Relaxed structures: Y2ScN3

In Y2ScN3, one Y atom in 18 was replaced by In or La. All runs used one cell of 54 atoms, in which the atoms and the lattice relaxed.

Y2ScN3 (P-3m1), relaxed in HSE06:
{"group": "P-3m1", "cell": {"a": 3.364, "c": 8.235}, "sites": [["N", "1b", 0, 0, 0.5], ["N", "2d", "1/3", "2/3", 0.1544], ["Sc", "1a", 0, 0, 0], ["Y", "2d", "1/3", "2/3", 0.6733]]}

Y2ScN3 (P-3m1), relaxed in r2SCAN:
{"group": "P-3m1", "cell": {"a": 3.373, "c": 8.257}, "sites": [["N", "1b", 0, 0, 0.5], ["N", "2d", "1/3", "2/3", 0.8458], ["Sc", "1a", 0, 0, 0], ["Y", "2d", "1/3", "2/3", 0.3266]]}

Y2ScN3 (P-3m1), relaxed in r2SCAN+SOC:
{"group": "P-3m1", "cell": {"a": 3.373, "c": 8.256}, "sites": [["N", "1b", 0, 0, 0.5], ["N", "2d", "1/3", "2/3", 0.1542], ["Sc", "1a", 0, 0, 0], ["Y", "2d", "1/3", "2/3", 0.6734]]}

Y2ScN3 (P-3m1), relaxed in CAM-B3LYP:
{"group": "P-3m1", "cell": {"a": 3.373, "c": 8.257}, "sites": [["N", "1b", 0, 0, 0.5], ["N", "2d", "1/3", "2/3", 0.1544], ["Sc", "1a", 0, 0, 0], ["Y", "2d", "1/3", "2/3", 0.6733]]}

In substituting for Y in Y2ScN3 (P-3m1), 1 in 18, relaxed in HSE06:
{"group": "R3m", "cell": {"a": 10.07, "c": 24.676}, "sites": [["In", "3a", 0, 0, 0.3329], ["N", "3a", 0, 0, 0.1711], ["N", "3a", 0, 0, 0.5039], ["N", "3a", 0, 0, 0.8373], ["N", "9b", 0.11, 0.555, 0.0559], ["N", "9b", 0.1103, 0.5551, 0.7221], ["N", "9b", 0.1109, 0.5555, 0.3887], ["N", "9b", 0.2217, 0.4434, 0.2738], ["N", "9b", 0.2218, 0.1109, 0.2731], ["N", "9b", 0.2222, 0.4444, 0.6069], ["N", "18c", 0.0004, 0.3337, 0.504], ["Sc", "9b", 0.1099, 0.2197, 0.2229], ["Sc", "9b", 0.1101, 0.5551, 0.2223], ["Sc", "9b", 0.111, 0.2221, 0.8887], ["Y", "3a", 0, 0, 0.6643], ["Y", "3a", 0, 0, 0.9976], ["Y", "9b", 0.222, 0.111, 0.4467], ["Y", "9b", 0.2221, 0.4441, 0.7799], ["Y", "9b", 0.2221, 0.4442, 0.4464], ["Y", "18c", 0.002, 0.3353, 0.9978]]}

In substituting for Y in Y2ScN3 (P-3m1), 1 in 18, relaxed in PBEsol:
{"group": "R3m", "cell": {"a": 10.023, "c": 24.562}, "sites": [["In", "3a", 0, 0, 0.3328], ["N", "3a", 0, 0, 0.1712], ["N", "3a", 0, 0, 0.504], ["N", "3a", 0, 0, 0.8374], ["N", "9b", 0.1088, 0.5544, 0.0562], ["N", "9b", 0.1103, 0.5551, 0.7221], ["N", "9b", 0.1108, 0.5554, 0.3886], ["N", "9b", 0.2217, 0.4433, 0.2736], ["N", "9b", 0.2218, 0.4437, 0.9393], ["N", "9b", 0.2221, 0.4442, 0.6069], ["N", "18c", 0.0002, 0.3334, 0.5041], ["Sc", "9b", 0.11, 0.2201, 0.2228], ["Sc", "9b", 0.1102, 0.5551, 0.2223], ["Sc", "9b", 0.1109, 0.5554, 0.5555], ["Y", "3a", 0, 0, 0.6643], ["Y", "3a", 0, 0, 0.9976], ["Y", "9b", 0.2221, 0.111, 0.4468], ["Y", "9b", 0.2221, 0.4441, 0.78], ["Y", "9b", 0.2221, 0.4443, 0.4465], ["Y", "18c", 0, 0.3315, 0.331]]}

In substituting for Y in Y2ScN3 (P-3m1), 1 in 18, relaxed in r2SCAN:
{"group": "R3m", "cell": {"a": 10.098, "c": 24.745}, "sites": [["In", "3a", 0, 0, 0.3328], ["N", "3a", 0, 0, 0.1711], ["N", "3a", 0, 0, 0.504], ["N", "3a", 0, 0, 0.8373], ["N", "9b", 0.1098, 0.5549, 0.056], ["N", "9b", 0.1103, 0.5552, 0.7221], ["N", "9b", 0.1109, 0.5554, 0.3887], ["N", "9b", 0.2217, 0.4434, 0.2737], ["N", "9b", 0.222, 0.111, 0.273], ["N", "9b", 0.2222, 0.4443, 0.6069], ["N", "18c", 0.0003, 0.3336, 0.504], ["Sc", "9b", 0.1099, 0.2198, 0.2229], ["Sc", "9b", 0.1102, 0.5551, 0.2223], ["Sc", "9b", 0.1111, 0.2222, 0.8888], ["Y", "3a", 0, 0, 0.6643], ["Y", "3a", 0, 0, 0.9976], ["Y", "9b", 0.222, 0.111, 0.4468], ["Y", "9b", 0.2221, 0.4441, 0.78], ["Y", "9b", 0.2221, 0.4442, 0.4464], ["Y", "18c", 0, 0.3314, 0.3311]]}

In substituting for Y in Y2ScN3 (P-3m1), 1 in 18, relaxed in CAM-B3LYP:
{"group": "R3m", "cell": {"a": 10.096, "c": 24.737}, "sites": [["In", "3a", 0, 0, 0.9997], ["N", "3a", 0, 0, 0.1706], ["N", "3a", 0, 0, 0.504], ["N", "3a", 0, 0, 0.8378], ["N", "9b", 0.1103, 0.5552, 0.3888], ["N", "9b", 0.1107, 0.5553, 0.7224], ["N", "9b", 0.111, 0.5555, 0.0554], ["N", "9b", 0.2212, 0.1106, 0.94], ["N", "9b", 0.2217, 0.4434, 0.9405], ["N", "9b", 0.2222, 0.1111, 0.6069], ["N", "18c", 0.0006, 0.3339, 0.1706], ["Sc", "9b", 0.1097, 0.2194, 0.8897], ["Sc", "9b", 0.1101, 0.555, 0.8889], ["Sc", "9b", 0.111, 0.2219, 0.5553], ["Y", "3a", 0, 0, 0.331], ["Y", "3a", 0, 0, 0.6643], ["Y", "9b", 0.222, 0.111, 0.1134], ["Y", "9b", 0.222, 0.4441, 0.4466], ["Y", "9b", 0.2221, 0.4442, 0.113], ["Y", "18c", 0.002, 0.3353, 0.6644]]}

La substituting for Y in Y2ScN3 (P-3m1), 1 in 18, relaxed in HSE06:
{"group": "R3m", "cell": {"a": 10.127, "c": 24.796}, "sites": [["La", "3a", 0, 0, 0.9965], ["N", "3a", 0, 0, 0.1711], ["N", "3a", 0, 0, 0.5043], ["N", "3a", 0, 0, 0.8371], ["N", "9b", 0.1053, 0.5527, 0.7241], ["N", "9b", 0.1109, 0.5554, 0.0555], ["N", "9b", 0.111, 0.2219, 0.7222], ["N", "9b", 0.2177, 0.4355, 0.6054], ["N", "9b", 0.2219, 0.1109, 0.2737], ["N", "9b", 0.2219, 0.4439, 0.2741], ["N", "18c", 0.0013, 0.3337, 0.8374], ["Sc", "9b", 0.1072, 0.5536, 0.5542], ["Sc", "9b", 0.1107, 0.2215, 0.2222], ["Sc", "9b", 0.111, 0.5555, 0.2225], ["Y", "3a", 0, 0, 0.3314], ["Y", "3a", 0, 0, 0.6646], ["Y", "9b", 0.2217, 0.1108, 0.4471], ["Y", "9b", 0.222, 0.444, 0.7802], ["Y", "9b", 0.2221, 0.1111, 0.7799], ["Y", "18c", 0.0021, 0.3334, 0.3312]]}

La substituting for Y in Y2ScN3 (P-3m1), 1 in 18, relaxed in PBEsol:
{"group": "R3m", "cell": {"a": 10.076, "c": 24.669}, "sites": [["La", "3a", 0, 0, 0.9964], ["N", "3a", 0, 0, 0.1713], ["N", "3a", 0, 0, 0.5046], ["N", "3a", 0, 0, 0.8374], ["N", "9b", 0.1055, 0.5527, 0.7243], ["N", "9b", 0.111, 0.5555, 0.0556], ["N", "9b", 0.111, 0.2219, 0.7223], ["N", "9b", 0.2177, 0.4354, 0.6053], ["N", "9b", 0.2219, 0.111, 0.2736], ["N", "9b", 0.222, 0.4439, 0.274], ["N", "18c", 0.0011, 0.3336, 0.8376], ["Sc", "9b", 0.1073, 0.5537, 0.5542], ["Sc", "9b", 0.1108, 0.2215, 0.2221], ["Sc", "9b", 0.111, 0.222, 0.5557], ["Y", "3a", 0, 0, 0.3313], ["Y", "3a", 0, 0, 0.6644], ["Y", "9b", 0.2215, 0.1108, 0.4471], ["Y", "9b", 0.222, 0.444, 0.7803], ["Y", "9b", 0.2222, 0.1111, 0.7799], ["Y", "18c", 0.002, 0.3334, 0.331]]}

La substituting for Y in Y2ScN3 (P-3m1), 1 in 18, relaxed in r2SCAN:
{"group": "R3m", "cell": {"a": 10.155, "c": 24.863}, "sites": [["La", "3a", 0, 0, 0.9964], ["N", "3a", 0, 0, 0.1711], ["N", "3a", 0, 0, 0.5043], ["N", "3a", 0, 0, 0.8372], ["N", "9b", 0.1052, 0.5526, 0.7242], ["N", "9b", 0.1109, 0.5554, 0.0555], ["N", "9b", 0.111, 0.2219, 0.7223], ["N", "9b", 0.2176, 0.4352, 0.6053], ["N", "9b", 0.2219, 0.1109, 0.2737], ["N", "9b", 0.2219, 0.4439, 0.274], ["N", "18c", 0.0013, 0.3337, 0.8375], ["Sc", "9b", 0.1071, 0.5535, 0.5542], ["Sc", "9b", 0.1107, 0.2215, 0.2222], ["Sc", "9b", 0.111, 0.5555, 0.2225], ["Y", "3a", 0, 0, 0.3314], ["Y", "3a", 0, 0, 0.6645], ["Y", "9b", 0.2216, 0.1108, 0.4471], ["Y", "9b", 0.222, 0.444, 0.7803], ["Y", "9b", 0.2221, 0.1111, 0.7799], ["Y", "18c", 0.0021, 0.3334, 0.3311]]}

La substituting for Y in Y2ScN3 (P-3m1), 1 in 18, relaxed in r2SCAN+SOC:
{"group": "R3m", "cell": {"a": 10.154, "c": 24.862}, "sites": [["La", "3a", 0, 0, 0.9964], ["N", "3a", 0, 0, 0.1711], ["N", "3a", 0, 0, 0.5043], ["N", "3a", 0, 0, 0.8372], ["N", "9b", 0.1052, 0.5526, 0.7242], ["N", "9b", 0.1109, 0.5554, 0.0555], ["N", "9b", 0.111, 0.2219, 0.7222], ["N", "9b", 0.2176, 0.4352, 0.6053], ["N", "9b", 0.2219, 0.1109, 0.2737], ["N", "9b", 0.2219, 0.4439, 0.274], ["N", "18c", 0.0013, 0.3337, 0.8375], ["Sc", "9b", 0.1071, 0.5535, 0.5542], ["Sc", "9b", 0.1107, 0.2215, 0.2222], ["Sc", "9b", 0.111, 0.5555, 0.2225], ["Y", "3a", 0, 0, 0.3314], ["Y", "3a", 0, 0, 0.6645], ["Y", "9b", 0.2216, 0.1108, 0.4471], ["Y", "9b", 0.222, 0.444, 0.7803], ["Y", "9b", 0.2221, 0.1111, 0.78], ["Y", "18c", 0.0021, 0.3334, 0.3311]]}

La substituting for Y in Y2ScN3 (P-3m1), 1 in 18, relaxed in CAM-B3LYP:
{"group": "R3m", "cell": {"a": 10.156, "c": 24.864}, "sites": [["La", "3a", 0, 0, 0.9965], ["N", "3a", 0, 0, 0.1711], ["N", "3a", 0, 0, 0.5042], ["N", "3a", 0, 0, 0.8371], ["N", "9b", 0.1052, 0.5526, 0.7241], ["N", "9b", 0.1108, 0.5554, 0.0555], ["N", "9b", 0.111, 0.2219, 0.7222], ["N", "9b", 0.2176, 0.4352, 0.6054], ["N", "9b", 0.2218, 0.1109, 0.2737], ["N", "9b", 0.2219, 0.4438, 0.2741], ["N", "18c", 0.0015, 0.3337, 0.8374], ["Sc", "9b", 0.1068, 0.5534, 0.5541], ["Sc", "9b", 0.1107, 0.5553, 0.2226], ["Sc", "9b", 0.1107, 0.2214, 0.2222], ["Y", "3a", 0, 0, 0.3314], ["Y", "3a", 0, 0, 0.6645], ["Y", "9b", 0.2217, 0.1109, 0.4471], ["Y", "9b", 0.222, 0.4439, 0.7802], ["Y", "9b", 0.2221, 0.111, 0.7799], ["Y", "18c", 0.0022, 0.3334, 0.3312]]}
